Relaxed structures: SnPtO4

In SnPtO4, every Sn atom was replaced by Ti, Hf or Pb. Each began in the structure of SnPtO4, and the atoms and the lattice relaxed within its symmetry.

SnPtO4 (P2/m), relaxed in PBEsol (VASP):
{"group": "P2/m", "cell": {"a": 4.598, "b": 3.203, "c": 4.674, "beta": 90.48}, "sites": [["O", "2m", 0.2797, 0, 0.3272], ["O", "2n", 0.2135, 0.5, 0.8452], ["Pt", "1a", 0, 0, 0], ["Sn", "1h", 0.5, 0.5, 0.5]]}

SnPtO4 (P2/m), relaxed in MS-B86bl (VASP):
{"group": "P2/m", "cell": {"a": 4.659, "b": 3.214, "c": 4.707, "beta": 90.56}, "sites": [["O", "2m", 0.2898, 0, 0.3178], ["O", "2n", 0.2023, 0.5, 0.8318], ["Pt", "1a", 0, 0, 0], ["Sn", "1h", 0.5, 0.5, 0.5]]}

SnPtO4 (P2/m), relaxed in WC (SIESTA):
{"group": "P2/m", "cell": {"a": 4.625, "b": 3.227, "c": 4.648, "beta": 90.59}, "sites": [["O", "2m", 0.2615, 0, 0.3433], ["O", "2n", 0.2274, 0.5, 0.8668], ["Pt", "1a", 0, 0, 0], ["Sn", "1h", 0.5, 0.5, 0.5]]}

TiPtO4 (P2/m), relaxed in MS-B86bl (VASP):
{"group": "P2/m", "cell": {"a": 4.599, "b": 3.089, "c": 4.601, "beta": 90.58}, "sites": [["O", "2m", 0.3093, 0, 0.3096], ["O", "2n", 0.1959, 0.5, 0.8045], ["Pt", "1a", 0, 0, 0], ["Ti", "1h", 0.5, 0.5, 0.5]]}

HfPtO4 (started in Cmmm), relaxed in MS-B86bl (VASP):
{"group": "P2/m", "cell": {"a": 4.708, "b": 3.207, "c": 4.71, "beta": 90.7}, "sites": [["Hf", "1h", 0.5, 0.5, 0.5], ["O", "2m", 0.3032, 0, 0.3037], ["O", "2n", 0.1865, 0.5, 0.814], ["Pt", "1a", 0, 0, 0]]}

PbPtO4 (P2/m), relaxed in r2SCAN (VASP):
{"group": "P2/m", "cell": {"a": 4.738, "b": 3.278, "c": 4.799, "beta": 91.12}, "sites": [["O", "2m", 0.2539, 0, 0.3355], ["O", "2n", 0.2156, 0.5, 0.8666], ["Pb", "1h", 0.5, 0.5, 0.5], ["Pt", "1a", 0, 0, 0]]}

PbPtO4 (P2/m), relaxed in MS-B86bl (VASP):
{"group": "P2/m", "cell": {"a": 4.794, "b": 3.282, "c": 4.866, "beta": 91.63}, "sites": [["O", "2m", 0.2483, 0, 0.335], ["O", "2n", 0.2136, 0.5, 0.8695], ["Pb", "1h", 0.5, 0.5, 0.5], ["Pt", "1a", 0, 0, 0]]}

PbPtO4 (P2/m), relaxed in WC (SIESTA):
{"group": "P2/m", "cell": {"a": 4.615, "b": 3.291, "c": 4.928, "beta": 93.92}, "sites": [["O", "2m", 0.3705, 0, 0.2204], ["O", "2n", 0.095, 0.5, 0.7748], ["Pb", "1h", 0.5, 0.5, 0.5], ["Pt", "1a", 0, 0, 0]]}

PbPtO4 (P2/m), held on the lattice of SnPtO4, relaxed in PBEsol (VASP):
{"group": "P2/m", "cell": {"a": 4.597, "b": 3.203, "c": 4.674, "beta": 90.47}, "sites": [["O", "2m", 0.2348, 0, 0.3508], ["O", "2n", 0.2335, 0.5, 0.887], ["Pb", "1h", 0.5, 0.5, 0.5], ["Pt", "1a", 0, 0, 0]]}

PbPtO4 (P2/m), held on the lattice of SnPtO4, relaxed in MS-B86bl (VASP):
{"group": "P2/m", "cell": {"a": 4.657, "b": 3.214, "c": 4.707, "beta": 90.56}, "sites": [["O", "2m", 0.2385, 0, 0.347], ["O", "2n", 0.2289, 0.5, 0.8813], ["Pb", "1h", 0.5, 0.5, 0.5], ["Pt", "1a", 0, 0, 0]]}
